Relaxed structures: C18H8N4O2

Hydrostatic pressure was applied to C18H8N4O2. The atoms and the lattice relaxed at each pressure.

C18H8N4O2 (C2/m), relaxed in r2SCAN+D4 (our DFT code):
{"group": "C2/m", "cell": {"a": 10.364, "b": 15.979, "c": 3.736, "beta": 94.25}, "sites": [["C", "4i", 0.1277, 0.5, 0.7061], ["C", "8j", 0.0602, 0.1279, 0.6033], ["C", "8j", 0.0609, 0.2699, 0.6014], ["C", "8j", 0.0615, 0.4208, 0.5992], ["C", "8j", 0.1208, 0.3463, 0.6982], ["H", "8j", 0.1072, 0.0696, 0.6857], ["H", "8j", 0.2126, 0.3451, 0.8565], ["N", "8j", 0.1202, 0.197, 0.7048], ["O", "4i", 0.2332, 0.5, 0.8785]]}

C18H8N4O2 (C2/m), at 2 GPa, relaxed in r2SCAN+D4 (our DFT code):
{"group": "C2/m", "cell": {"a": 10.085, "b": 15.733, "c": 3.545, "beta": 92.37}, "sites": [["C", "4i", 0.1309, 0.5, 0.7033], ["C", "8j", 0.0611, 0.1229, 0.6053], ["C", "8j", 0.0622, 0.267, 0.6015], ["C", "8j", 0.0631, 0.4199, 0.5981], ["C", "8j", 0.1238, 0.3445, 0.6976], ["H", "8j", 0.1089, 0.064, 0.6913], ["H", "8j", 0.217, 0.3432, 0.8596], ["N", "8j", 0.1222, 0.1932, 0.7073], ["O", "4i", 0.2393, 0.5, 0.8745]]}

C18H8N4O2 (C2/m), at 4 GPa, relaxed in HSE06+D3 (VASP):
{"group": "C2/m", "cell": {"a": 9.942, "b": 15.575, "c": 3.496, "beta": 92.45}, "sites": [["C", "4i", 0.1327, 0.5, 0.7032], ["C", "8j", 0.0616, 0.1201, 0.6083], ["C", "8j", 0.0627, 0.2654, 0.6029], ["C", "8j", 0.0639, 0.4193, 0.5989], ["C", "8j", 0.1253, 0.3435, 0.7003], ["H", "8j", 0.1099, 0.0609, 0.6987], ["H", "8j", 0.2193, 0.3419, 0.8666], ["N", "8j", 0.123, 0.1909, 0.7107], ["O", "4i", 0.2434, 0.5, 0.8731]]}

C18H8N4O2 (C2/m), at 4 GPa, relaxed in r2SCAN+D4 (our DFT code):
{"group": "C2/m", "cell": {"a": 9.906, "b": 15.589, "c": 3.443, "beta": 91.22}, "sites": [["C", "4i", 0.1326, 0.5, 0.7029], ["C", "8j", 0.0616, 0.1202, 0.6069], ["C", "8j", 0.063, 0.2655, 0.6017], ["C", "8j", 0.064, 0.4194, 0.5978], ["C", "8j", 0.1255, 0.3435, 0.698], ["H", "8j", 0.1098, 0.061, 0.6959], ["H", "8j", 0.2193, 0.3422, 0.8638], ["N", "8j", 0.1234, 0.1911, 0.7094], ["O", "4i", 0.2426, 0.5, 0.8749]]}

C18H8N4O2 (C2/m), at 6 GPa, relaxed in HSE06+D3 (VASP):
{"group": "C2/m", "cell": {"a": 9.819, "b": 15.474, "c": 3.409, "beta": 91.52}, "sites": [["C", "4i", 0.1338, 0.5, 0.7031], ["C", "8j", 0.0619, 0.1183, 0.6095], ["C", "8j", 0.0633, 0.2644, 0.6029], ["C", "8j", 0.0646, 0.419, 0.5986], ["C", "8j", 0.1265, 0.3428, 0.7003], ["H", "8j", 0.1105, 0.059, 0.7018], ["H", "8j", 0.221, 0.3412, 0.8694], ["N", "8j", 0.1238, 0.1895, 0.7122], ["O", "4i", 0.2455, 0.5, 0.874]]}

C18H8N4O2 (C2/m), at 6 GPa, relaxed in rVV10 (our DFT code):
{"group": "C2/m", "cell": {"a": 9.784, "b": 15.54, "c": 3.394, "beta": 90.32}, "sites": [["C", "4i", 0.1345, 0.5, 0.7005], ["C", "8j", 0.0618, 0.1168, 0.6097], ["C", "8j", 0.0639, 0.2636, 0.6022], ["C", "8j", 0.0651, 0.4189, 0.5972], ["C", "8j", 0.1275, 0.3423, 0.6977], ["H", "8j", 0.1101, 0.0574, 0.7037], ["H", "8j", 0.2217, 0.3408, 0.8686], ["N", "8j", 0.1247, 0.1885, 0.713], ["O", "4i", 0.2474, 0.5, 0.8715]]}

C18H8N4O2 (C2/m), at 6 GPa, relaxed in r2SCAN+D3(BJ) (our DFT code):
{"group": "C2/m", "cell": {"a": 9.766, "b": 15.483, "c": 3.367, "beta": 90.31}, "sites": [["C", "4i", 0.1339, 0.5, 0.7027], ["C", "8j", 0.0619, 0.118, 0.6084], ["C", "8j", 0.0637, 0.2643, 0.6019], ["C", "8j", 0.0648, 0.4191, 0.5975], ["C", "8j", 0.127, 0.3428, 0.6983], ["H", "8j", 0.1105, 0.0587, 0.7003], ["H", "8j", 0.2211, 0.3414, 0.8679], ["N", "8j", 0.1243, 0.1894, 0.7111], ["O", "4i", 0.2451, 0.5, 0.8759]]}

C18H8N4O2 (C2/m), at 6 GPa, relaxed in r2SCAN+D4 (our DFT code):
{"group": "C2/m", "cell": {"a": 9.771, "b": 15.483, "c": 3.372, "beta": 90.35}, "sites": [["C", "4i", 0.1337, 0.5, 0.7027], ["C", "8j", 0.0619, 0.1183, 0.6084], ["C", "8j", 0.0636, 0.2644, 0.6019], ["C", "8j", 0.0647, 0.4191, 0.5975], ["C", "8j", 0.1268, 0.3428, 0.6983], ["H", "8j", 0.1103, 0.059, 0.7], ["H", "8j", 0.2209, 0.3415, 0.8677], ["N", "8j", 0.1242, 0.1896, 0.7113], ["O", "4i", 0.2449, 0.5, 0.8758]]}
